Y2Ir2Zn (Immm)

This crystal was built from Y2Pt2Zn (Immm) by replacing Pt by Ir.

Method
Structure relaxed by r2SCAN in our DFT code. Relaxed separately: PBEsol (our DFT code).

Computing times, on virtual CPUs of a shared AMD EPYC server
Method | k-points | One run
r2SCAN (our DFT code) | 10×10×10 | 67 s on 1 CPU
PBEsol (our DFT code) | 10×10×10 | 55 s on 1 CPU
OFR2 (VASP) | 10×10×10 | not given
TPSS (VASP) | 10×10×10 | not given
HSE06 (our DFT code) | 8×8×8 | 48 s on 6 CPUs
HSE03 (our DFT code) | 8×8×8 | 49 s on 6 CPUs
One run is the wall time to compute the 5-atom cell from scratch, at fixed geometry with those k-points, plus any analysis of its bands, orbitals and charges, which differs between methods.

The plasma energy is the unscreened one, from the bands' slopes on the Fermi surface, which was sampled on a fine grid of its own, and not on the k-mesh. It is not the plasmon's energy, which is shifted by transitions between bands. Among metals that have been measured, Drude fits to optical data mostly come within 10% of such values for simple and noble metals. They are up to about 40% lower for transition metals and their compounds, and lower still for strongly correlated ones. The mean over directions is a root mean square. Spin-orbit coupling can matter with Ir: in tests on metals with 5d elements, it lowered the plasma energy by 5% typically and 17% at most. The resistivity is only the part that phonons cause in a perfect, ordered crystal, by the Boltzmann equation with harmonic phonons and no thermal expansion. In tests, half of 74 compounds measured 1.1 to 2 times r2SCAN's value, or 1.2 to 2.1 times PBEsol's, in part from their defects. A quarter measured more, carbides often several times as much, and a few about a third less than was computed. Spin-orbit coupling is left out, and can matter with Ir: in tests with Ta, W, Re, Ir and Pt, leaving it out put the resistivity 4 to 36% low. The mean over directions is the inverse of the mean conductivity, and is near a polycrystal's value.

Structure
The crystal is orthorhombic (Immm). Its primitive cell in extended XYZ format, in Å:
5
Lattice="-2.0634 2.9149 4.1409 2.0634 -2.9149 4.1409 2.0634 2.9149 -4.1409" pbc="T T T"
Zn 2.063 0 0
Y 0 0 2.462
Y 0 0 5.82
Ir 0 1.567 0
Ir 0 4.263 0

Properties
Formation energy (eV/atom): r2SCAN gives −0.855, PBEsol gives −0.740
Volume per atom (Å³): r2SCAN gives 19.92, PBEsol gives 19.46
Resistivity from phonons at 300 K (mean over directions), in μΩ cm: r2SCAN gives 30.0, PBEsol gives 27.2
Drude plasma energy (mean over directions), in eV: r2SCAN gives 3.98, PBEsol gives 3.91

It has no band gap in r2SCAN, and the states at the Fermi level are mainly Y d and Ir d. It has none in HSE06 or HSE03 either.

Stability
At 0 K, r2SCAN finds no imaginary vibration in a supercell of 320 atoms.